Relaxed structures: CdSbS2Br

One point defect at a time was put into CdSbS2Br: Br vacancy; Sb vacancy. The perfect cell has 30 atoms. Its lattice was held, and the atoms relaxed.

A neutral Br vacancy in CdSbS2Br (C2/m), 30-atom cell, relaxed in PBEsol (VASP):
29
Lattice="6.4226 -5.8859 0.0151 -6.4226 -5.8859 -0.0151 0.2461 0 -9.4809" pbc="T T T"
Cd 6.618 -5.886 -9.444
Br -1.523 -9.744 -8.747
Br -1.523 -2.027 -8.747
S 1.218 -7.815 -7.065
S 1.218 -3.956 -7.065
S -5.188 -5.886 -7.044
Sb -3.541 -7.871 -6.553
Sb -3.541 -3.901 -6.553
Sb 2.929 -5.886 -6.536
S -1.742 -5.886 -5.314
S -1.766 -9.798 -5.235
S -1.766 -1.974 -5.235
Cd 0.088 -7.833 -4.72
Cd 6.489 -5.886 -4.73
Cd 0.088 -3.939 -4.72
S 1.955 -9.804 -4.223
S 1.962 -5.886 -4.234
S 1.955 -1.968 -4.223
Sb -2.762 -5.886 -3.026
Sb 3.71 -7.849 -2.905
Sb 3.71 -3.923 -2.905
S -1.053 -7.833 -2.394
S 5.383 -5.886 -2.403
S -1.053 -3.939 -2.394
Br 1.977 -9.962 -0.676
Br 1.725 -5.886 -0.698
Br 1.977 -1.81 -0.676
Cd 0.206 -8.051 -0.103
Cd 0.206 -3.721 -0.103

A neutral Sb vacancy in CdSbS2Br (C2/m), 30-atom cell, spin-polarized, relaxed in PBEsol (VASP):
29
Lattice="6.4226 -5.8859 0.0151 -6.4226 -5.8859 -0.0151 0.2461 0 -9.4809" pbc="T T T"
Cd 6.657 -5.881 -9.444
Br -1.53 -9.772 -8.76
Br -1.53 -1.989 -8.76
Br -1.423 -5.881 -8.007
S 1.189 -7.838 -7.099
S 1.189 -3.924 -7.099
S -5.226 -5.881 -6.967
Sb -3.594 -7.939 -6.507
Sb 2.876 -5.881 -6.524
Sb -3.594 -3.823 -6.507
S -1.611 -5.881 -5.791
S -1.798 -9.814 -5.255
S -1.798 -1.947 -5.255
Cd 0.14 -7.878 -4.637
Cd -6.263 -5.881 -4.62
Cd 0.14 -3.883 -4.637
S 1.948 -9.771 -4.178
S 1.874 -5.881 -4.245
S 1.948 -1.99 -4.178
Sb 3.723 -7.973 -2.917
Sb 3.723 -3.788 -2.917
S -1.183 -7.759 -2.464
S -1.183 -4.002 -2.464
S 5.332 -5.881 -2.391
Br 1.963 -9.951 -0.651
Br 1.64 -5.881 -0.671
Br 1.963 -1.81 -0.651
Cd 0.129 -8.09 -0.279
Cd 0.129 -3.672 -0.279
